Relaxed structures: Ta2VC3

The V and Ta atoms of Ta2VC3 were arranged in different patterns on the sites that they share. All patterns used one cell of 12 atoms with 6 of these sites, and the atoms and the lattice relaxed.

Ta2VC3 (C2/m), Immm order, relaxed in r2SCAN (VASP):
{"group": "C2/m", "cell": {"a": 5.371, "b": 9.288, "c": 3.101, "beta": 125.22}, "sites": [["C", "2d", 0, 0.5, 0.5], ["C", "4h", 0, 0.1627, 0.5], ["Ta", "4g", 0, 0.3355, 0], ["V", "2a", 0, 0, 0]]}

Ta2VC3 (C2/m), C2/m order, relaxed in PBEsol (VASP):
{"group": "C2/m", "cell": {"a": 5.341, "b": 9.257, "c": 5.313, "beta": 109.57}, "sites": [["C", "4i", 0.2411, 0, 0.241], ["C", "8j", 0.2495, 0.1694, 0.7571], ["Ta", "2b", 0, 0.5, 0], ["Ta", "2c", 0, 0, 0.5], ["Ta", "4h", 0, 0.3323, 0.5], ["V", "4g", 0, 0.167, 0]]}
